Relaxed structures: Pd2Si

The amount of Ga in Pd2Si was varied, by putting it in place of one Si atom (site 2 of 2) in cells of 27 and 18 atoms. In each cell the atoms and the lattice relaxed.

Ga substituting for Si (site 2 of 2) in Pd2Si (P-62m), 11.1% Ga, relaxed in r2SCAN (VASP):
{"group": "R3m", "cell": {"a": 11.246, "c": 10.548}, "sites": [["Ga", "3a", 0, 0, 0.1663], ["Pd", "9b", 0.0684, 0.5342, 0.836], ["Pd", "9b", 0.0698, 0.5349, 0.4998], ["Pd", "9b", 0.0721, 0.536, 0.1654], ["Pd", "9b", 0.175, 0.0875, 0.6676], ["Pd", "9b", 0.1801, 0.0901, 0.3366], ["Pd", "9b", 0.1805, 0.0903, 0.9959], ["Si", "3a", 0, 0, 0.4983], ["Si", "3a", 0, 0, 0.8355], ["Si", "18c", 0.0009, 0.3336, 0.3327]]}

Ga substituting for Si (site 2 of 2) in Pd2Si (P-62m), 11.1% Ga, relaxed in PBEsol (Quantum ESPRESSO):
{"group": "R3m", "cell": {"a": 11.251, "c": 10.338}, "sites": [["Ga", "3a", 0, 0, 0.166], ["Pd", "9b", 0.0689, 0.5345, 0.8356], ["Pd", "9b", 0.0701, 0.535, 0.4998], ["Pd", "9b", 0.0722, 0.5361, 0.1653], ["Pd", "9b", 0.1755, 0.0877, 0.6675], ["Pd", "9b", 0.1807, 0.0904, 0.3365], ["Pd", "9b", 0.1811, 0.0906, 0.9958], ["Si", "3a", 0, 0, 0.4979], ["Si", "3a", 0, 0, 0.8357], ["Si", "18c", 0.0009, 0.3336, 0.3332]]}

Ga substituting for Si (site 2 of 2) in Pd2Si (P-62m), 16.7% Ga, relaxed in r2SCAN (VASP):
{"group": "P-62m", "cell": {"a": 6.476, "c": 7.101}, "sites": [["Ga", "1a", 0, 0, 0], ["Pd", "3f", 0, 0.5997, 0], ["Pd", "3g", 0, 0.608, 0.5], ["Pd", "6i", 0, 0.2685, 0.2561], ["Si", "1b", 0, 0, 0.5], ["Si", "4h", "1/3", "2/3", 0.2489]]}

Ga substituting for Si (site 2 of 2) in Pd2Si (P-62m), 16.7% Ga, relaxed in PBEsol (Quantum ESPRESSO):
{"group": "P-62m", "cell": {"a": 6.459, "c": 7.002}, "sites": [["Ga", "1a", 0, 0, 0], ["Pd", "3f", 0, 0.6, 0], ["Pd", "3g", 0, 0.6076, 0.5], ["Pd", "6i", 0, 0.2687, 0.2562], ["Si", "1b", 0, 0, 0.5], ["Si", "4h", "1/3", "2/3", 0.2492]]}
